Relaxed structures: Sb4SeTe5

A uniaxial stress strained Sb4SeTe5 along [100]. Positive strain is tensile. Indices refer to the conventional cell of the ordered crystal (C2/m). The atoms and the rest of the lattice relaxed, so that the only stress is the imposed one.

Sb4SeTe5 (C2/m), relaxed in LDA (VASP):
{"group": "C2/m", "cell": {"a": 19.715, "b": 4.211, "c": 7.287, "beta": 97.06}, "sites": [["Sb", "4i", 0.0924, 0.5, 0.1886], ["Sb", "4i", 0.0965, 0, 0.7057], ["Se", "2a", 0, 0, 0], ["Te", "2d", 0, 0.5, 0.5], ["Te", "4i", 0.1794, 0, 0.3909], ["Te", "4i", 0.1861, 0.5, 0.8953]]}

Sb4SeTe5 (C2/m), -0.5% uniaxial strain along [100], relaxed in LDA (VASP):
{"group": "C2/m", "cell": {"a": 19.62, "b": 4.215, "c": 7.299, "beta": 97.05}, "sites": [["Sb", "4i", 0.0926, 0.5, 0.1887], ["Sb", "4i", 0.0966, 0, 0.7056], ["Se", "2a", 0, 0, 0], ["Te", "2d", 0, 0.5, 0.5], ["Te", "4i", 0.1798, 0, 0.391], ["Te", "4i", 0.1864, 0.5, 0.8952]]}

Sb4SeTe5 (C2/m), -1% uniaxial strain along [100], relaxed in LDA (VASP):
{"group": "C2/m", "cell": {"a": 19.521, "b": 4.22, "c": 7.312, "beta": 97.04}, "sites": [["Sb", "4i", 0.0928, 0.5, 0.1888], ["Sb", "4i", 0.0967, 0, 0.7056], ["Se", "2a", 0, 0, 0], ["Te", "2d", 0, 0.5, 0.5], ["Te", "4i", 0.1803, 0, 0.3912], ["Te", "4i", 0.1867, 0.5, 0.8951]]}

Sb4SeTe5 (C2/m), -1.5% uniaxial strain along [100], relaxed in LDA (VASP):
{"group": "C2/m", "cell": {"a": 19.422, "b": 4.225, "c": 7.327, "beta": 97.03}, "sites": [["Sb", "4i", 0.093, 0.5, 0.1889], ["Sb", "4i", 0.0967, 0, 0.7056], ["Se", "2a", 0, 0, 0], ["Te", "2d", 0, 0.5, 0.5], ["Te", "4i", 0.1807, 0, 0.3912], ["Te", "4i", 0.187, 0.5, 0.895]]}

Sb4SeTe5 (C2/m), -1.5% uniaxial strain along [100], other dimensions held, relaxed in LDA (VASP):
{"group": "C2/m", "cell": {"a": 19.422, "b": 4.211, "c": 7.284, "beta": 96.95}, "sites": [["Sb", "4i", 0.0931, 0.5, 0.1885], ["Sb", "4i", 0.0968, 0, 0.7056], ["Se", "2a", 0, 0, 0], ["Te", "2d", 0, 0.5, 0.5], ["Te", "4i", 0.181, 0, 0.3909], ["Te", "4i", 0.1874, 0.5, 0.8945]]}
